Crystal record: TaV2C3 (P-62c)

This crystal was modelled from WN (P-6m2) by replacing 66.7% of the W by V in an ordered pattern, then replacing N by C, then replacing W by Ta.

We optimised the atoms and lattice with plane-wave PBEsol in GPAW, keeping the symmetry. For comparison we relaxed it with the machine-learned potential PET-OMat-S.

Computing times, on virtual CPUs of a shared server
Method | k-points | One run
PBEsol (GPAW) | 7×7×6 | 8.5 min on 8 CPUs
PET-OMat-S | n/a | under 1 s on 1 CPU
One run is the wall time to compute the 12-atom cell from scratch, at fixed geometry with those k-points, plus any analysis of its bands, orbitals and charges, which differs between methods.

The density of states is a broadened average over interpolated bands, and can be 20% or more from the value at the Fermi level itself. The formation energy's elemental references include diamond-cubic C. Bulk TaV2C3 was computed with parallel spins. At its relaxed geometry under PBEsol, one antiparallel start ends within 15 meV per magnetic atom, so the true order is left open.

Formation energy (eV/atom): PBEsol gives −0.131, PET-OMat-S gives −0.209
Spin moment per atom (μB): PBEsol gives 0.26
Volume per atom (Å³): PBEsol gives 9.93, PET-OMat-S gives 10.05
Bulk modulus (GPa): PET-OMat-S gives 294
Density of states within 0.4 eV of E_F (states/eV per atom): PBEsol gives 0.76

It has no band gap in PBEsol, and the states at the Fermi level are mainly V d.

At 0 K, PET-OMat-S finds no imaginary vibration at the zone centre.

data_TaV2C3
_symmetry_space_group_name_H-M 'P-62c'
_symmetry_Int_Tables_number 190
_cell_length_a 5.019
_cell_length_b 5.019
_cell_length_c 5.464
_cell_angle_alpha 90
_cell_angle_beta 90
_cell_angle_gamma 120
loop_
_atom_site_label
_atom_site_fract_x
_atom_site_fract_y
_atom_site_fract_z
C1 0 0.6759 0
V1 0.6667 0.3333 0.25
Ta1 0.3333 0.6667 0.25
V2 0 0 0.25